CuHgS2 (P-6m2)

CuHgS2 was derived from CuZnS2 (P-6m2; itself made from CuS by substitution) by replacing Zn by Hg.

PBE+D3(BJ): plane-wave DFT (VASP), gave the structure

Computing times, on virtual CPUs of a shared server
Method | k-points | One run
PBE+D3(BJ) (VASP) | 9×9×2 | 1.8 min on 6 CPUs
r2SCAN+D3(BJ) (VASP) | 9×9×2 | 6.4 min on 16 CPUs
One run is the wall time to compute the 12-atom cell from scratch, at fixed geometry with those k-points, plus any analysis of its bands, orbitals and charges, which differs between methods.

An atom moved by 0.9 Å as the cell relaxed, so its bonds may not be those that it was built with. A machine-learned potential finds that this structure, once disturbed, distorts and gains at least 115 meV per atom. The density of states is a broadened average over interpolated bands, and can be 20% or more from the value at the Fermi level itself. The formation energy's elemental references include the S8 molecule.

The crystal is hexagonal (P-6m2). Its primitive cell in extended XYZ format, in Å:
12
Lattice="4.076 0 0 -2.038 3.5299 0 0 0 17.6701" pbc="T T T"
S 2.038 1.177 3.787
S 2.038 1.177 11.736
S 2.038 1.177 5.934
S 2.038 1.177 13.883
S 0 2.353 8.835
S 0 0 0
Cu 0 2.353 11.295
Cu 0 2.353 6.375
Cu 0 2.353 0
Hg 0 0 2.604
Hg 0 0 15.066
Hg 0 0 8.835

Method | Formation energy (eV/atom) | Volume per atom (Å³) | Density of states within 0.4 eV of E_F (states/eV per atom)
PBE+D3(BJ) | 0.016 | 21.19 | 0.28

It has no band gap in PBE+D3(BJ), and the states at the Fermi level are mainly S p and Cu d.